Relaxed structures: CoPS

In CoPS, one S atom in 8 was replaced by O, Cl or As. All runs used one cell of 24 atoms, in which the atoms and the lattice relaxed.

CoPS (P213), relaxed in HSE06:
{"group": "P2_13", "cell": {"a": 5.386}, "sites": [["Co", "4a", 0.2485, 0.7485, 0.7515], ["P", "4a", 0.1355, 0.3645, 0.6355], ["S", "4a", 0.1357, 0.8643, 0.3643]]}

O substituting for S in CoPS (P213), 1 in 8, relaxed in r2SCAN:
{"group": "R3", "cell": {"a": 7.615, "c": 18.491}, "sites": [["Co", "3a", 0, 0, 0.374], ["Co", "3a", 0, 0, 0.8728], ["Co", "9b", 0.1669, 0.8287, 0.2106], ["Co", "9b", 0.1672, 0.8311, 0.7075], ["O", "3a", 0, 0, 0.671], ["P", "3a", 0, 0, 0.0674], ["P", "3a", 0, 0, 0.5805], ["P", "9b", 0.0894, 0.6793, 0.9779], ["P", "9b", 0.0914, 0.6811, 0.4766], ["S", "3a", 0, 0, 0.1827], ["S", "9b", 0.013, 0.2542, 0.4394], ["S", "9b", 0.0143, 0.2561, 0.9385]]}

O substituting for S in CoPS (P213), 1 in 8, relaxed in PBEsol:
{"group": "R3", "cell": {"a": 7.525, "c": 18.304}, "sites": [["Co", "3a", 0, 0, 0.3747], ["Co", "3a", 0, 0, 0.8734], ["Co", "9b", 0.1667, 0.3347, 0.7072], ["Co", "9b", 0.1678, 0.8308, 0.2102], ["O", "3a", 0, 0, 0.6725], ["P", "3a", 0, 0, 0.0663], ["P", "3a", 0, 0, 0.5797], ["P", "9b", 0.0881, 0.6768, 0.9784], ["P", "9b", 0.0896, 0.6782, 0.4768], ["S", "3a", 0, 0, 0.1838], ["S", "9b", 0.0102, 0.2529, 0.4391], ["S", "9b", 0.0118, 0.2545, 0.9381]]}

O substituting for S in CoPS (P213), 1 in 8, relaxed in HSE06:
{"group": "R3", "cell": {"a": 7.583, "c": 18.457}, "sites": [["Co", "3a", 0, 0, 0.3746], ["Co", "3a", 0, 0, 0.8738], ["Co", "9b", 0.0011, 0.5007, 0.3739], ["Co", "9b", 0.1672, 0.8302, 0.2101], ["O", "3a", 0, 0, 0.6709], ["P", "3a", 0, 0, 0.067], ["P", "3a", 0, 0, 0.5803], ["P", "9b", 0.09, 0.6796, 0.9779], ["P", "9b", 0.0916, 0.6812, 0.477], ["S", "3a", 0, 0, 0.1819], ["S", "9b", 0.0141, 0.2549, 0.4396], ["S", "9b", 0.0153, 0.2569, 0.9387]]}

Cl substituting for S in CoPS (P213), 1 in 8, relaxed in r2SCAN:
{"group": "R3", "cell": {"a": 7.681, "c": 18.753}, "sites": [["Cl", "3a", 0, 0, 0.6839], ["Co", "3a", 0, 0, 0.3733], ["Co", "3a", 0, 0, 0.8733], ["Co", "9b", 0.1665, 0.8288, 0.2091], ["Co", "9b", 0.1695, 0.8258, 0.7094], ["P", "3a", 0, 0, 0.0682], ["P", "3a", 0, 0, 0.5617], ["P", "9b", 0.0886, 0.6798, 0.4777], ["P", "9b", 0.0912, 0.6817, 0.9776], ["S", "3a", 0, 0, 0.184], ["S", "9b", 0.0133, 0.2553, 0.9391], ["S", "9b", 0.0144, 0.2569, 0.4389]]}

Cl substituting for S in CoPS (P213), 1 in 8, relaxed in PBEsol:
{"group": "R3", "cell": {"a": 7.588, "c": 18.526}, "sites": [["Cl", "3a", 0, 0, 0.6856], ["Co", "3a", 0, 0, 0.3742], ["Co", "3a", 0, 0, 0.8741], ["Co", "9b", 0.168, 0.8312, 0.2088], ["Co", "9b", 0.1702, 0.8285, 0.7089], ["P", "3a", 0, 0, 0.0672], ["P", "3a", 0, 0, 0.5607], ["P", "9b", 0.0868, 0.6768, 0.4781], ["P", "9b", 0.0897, 0.6785, 0.978], ["S", "3a", 0, 0, 0.1853], ["S", "9b", 0.0107, 0.2538, 0.9387], ["S", "9b", 0.0118, 0.2557, 0.4385]]}

As substituting for S in CoPS (P213), 1 in 8, relaxed in r2SCAN:
{"group": "R3", "cell": {"a": 7.682, "c": 18.763}, "sites": [["As", "3a", 0, 0, 0.6843], ["Co", "3a", 0, 0, 0.3735], ["Co", "3a", 0, 0, 0.8735], ["Co", "9b", 0.1644, 0.8301, 0.2081], ["Co", "9b", 0.1678, 0.826, 0.7096], ["P", "3a", 0, 0, 0.0694], ["P", "3a", 0, 0, 0.5645], ["P", "9b", 0.0892, 0.681, 0.9775], ["P", "9b", 0.0905, 0.6807, 0.477], ["S", "3a", 0, 0, 0.1834], ["S", "9b", 0.0129, 0.2574, 0.4389], ["S", "9b", 0.0132, 0.2562, 0.9394]]}

As substituting for S in CoPS (P213), 1 in 8, relaxed in PBEsol:
{"group": "R3", "cell": {"a": 7.6, "c": 18.525}, "sites": [["As", "3a", 0, 0, 0.6853], ["Co", "3a", 0, 0, 0.3743], ["Co", "3a", 0, 0, 0.8741], ["Co", "9b", 0.1656, 0.8323, 0.208], ["Co", "9b", 0.1699, 0.8274, 0.7093], ["P", "3a", 0, 0, 0.0685], ["P", "3a", 0, 0, 0.5633], ["P", "9b", 0.0881, 0.6785, 0.9778], ["P", "9b", 0.0888, 0.6778, 0.4773], ["S", "3a", 0, 0, 0.1849], ["S", "9b", 0.0102, 0.2546, 0.939], ["S", "9b", 0.0103, 0.2558, 0.4385]]}
